Relaxed structures: SrZrO3

In SrZrO3, every Sr atom was replaced by Ca or Zn. Each began in the structure of SrZrO3, and the atoms and the lattice relaxed within its symmetry.

SrZrO3 (I4/mcm), unstable to distortion according to a learned potential, relaxed in BLYP (SIESTA):
{"group": "I4/mcm", "cell": {"a": 5.886, "c": 8.485}, "sites": [["O", "4a", 0, 0, 0.25], ["O", "8h", 0.1948, 0.3052, 0.5], ["Sr", "4b", 0, 0.5, 0.25], ["Zr", "4c", 0, 0, 0]]}

CaZrO3 (I4/mcm), unstable to distortion according to a learned potential, relaxed in HSE06 (VASP):
{"group": "I4/mcm", "cell": {"a": 5.657, "c": 8.22}, "sites": [["Ca", "4b", 0, 0.5, 0.25], ["O", "4a", 0, 0, 0.25], ["O", "8h", 0.1756, 0.3244, 0.5], ["Zr", "4c", 0, 0, 0]]}

CaZrO3 (I4/mcm), unstable to distortion according to a learned potential, relaxed in PBEsol (GPAW):
{"group": "I4/mcm", "cell": {"a": 5.621, "c": 8.2}, "sites": [["Ca", "4b", 0, 0.5, 0.25], ["O", "4a", 0, 0, 0.25], ["O", "8h", 0.1729, 0.3271, 0.5], ["Zr", "4c", 0, 0, 0]]}

CaZrO3 (I4/mcm), unstable to distortion according to a learned potential, relaxed in BLYP (SIESTA):
{"group": "I4/mcm", "cell": {"a": 5.763, "c": 8.351}, "sites": [["Ca", "4b", 0, 0.5, 0.25], ["O", "4a", 0, 0, 0.25], ["O", "8h", 0.175, 0.325, 0.5], ["Zr", "4c", 0, 0, 0]]}

ZnZrO3 (I4/mcm), unstable to distortion according to a learned potential, relaxed in PBEsol (GPAW):
{"group": "I4/mcm", "cell": {"a": 5.581, "c": 7.851}, "sites": [["O", "4a", 0, 0, 0.25], ["O", "8h", 0.1568, 0.3432, 0.5], ["Zn", "4b", 0, 0.5, 0.25], ["Zr", "4c", 0, 0, 0]]}

ZnZrO3 (I4/mcm), unstable to distortion according to a learned potential, relaxed in r2SCAN (VASP):
{"group": "I4/mcm", "cell": {"a": 5.618, "c": 7.889}, "sites": [["O", "4a", 0, 0, 0.25], ["O", "8h", 0.157, 0.343, 0.5], ["Zn", "4b", 0, 0.5, 0.25], ["Zr", "4c", 0, 0, 0]]}

ZnZrO3 (I4/mcm), unstable to distortion according to a learned potential, relaxed in BLYP (SIESTA):
{"group": "I4/mcm", "cell": {"a": 5.745, "c": 7.993}, "sites": [["O", "4a", 0, 0, 0.25], ["O", "8h", 0.1585, 0.3415, 0.5], ["Zn", "4b", 0, 0.5, 0.25], ["Zr", "4c", 0, 0, 0]]}

CaZrO3 (I4/mcm), held on the lattice of SrZrO3, relaxed in HSE06 (VASP):
{"group": "I4/mcm", "cell": {"a": 5.769, "c": 8.334}, "sites": [["Ca", "4b", 0, 0.5, 0.25], ["O", "4a", 0, 0, 0.25], ["O", "8h", 0.1804, 0.3196, 0.5], ["Zr", "4c", 0, 0, 0]]}

CaZrO3 (I4/mcm), held on the lattice of SrZrO3, relaxed in PBEsol (GPAW):
{"group": "I4/mcm", "cell": {"a": 5.734, "c": 8.314}, "sites": [["Ca", "4b", 0, 0.5, 0.25], ["O", "4a", 0, 0, 0.25], ["O", "8h", 0.1777, 0.3223, 0.5], ["Zr", "4c", 0, 0, 0]]}

CaZrO3 (I4/mcm), held on the lattice of SrZrO3, relaxed in r2SCAN (VASP):
{"group": "I4/mcm", "cell": {"a": 5.778, "c": 8.365}, "sites": [["Ca", "4b", 0, 0.5, 0.25], ["O", "4a", 0, 0, 0.25], ["O", "8h", 0.179, 0.321, 0.5], ["Zr", "4c", 0, 0, 0]]}

CaZrO3 (I4/mcm), held on the lattice of SrZrO3, relaxed in BLYP (SIESTA):
{"group": "I4/mcm", "cell": {"a": 5.886, "c": 8.485}, "sites": [["Ca", "4b", 0, 0.5, 0.25], ["O", "4a", 0, 0, 0.25], ["O", "8h", 0.1798, 0.3202, 0.5], ["Zr", "4c", 0, 0, 0]]}
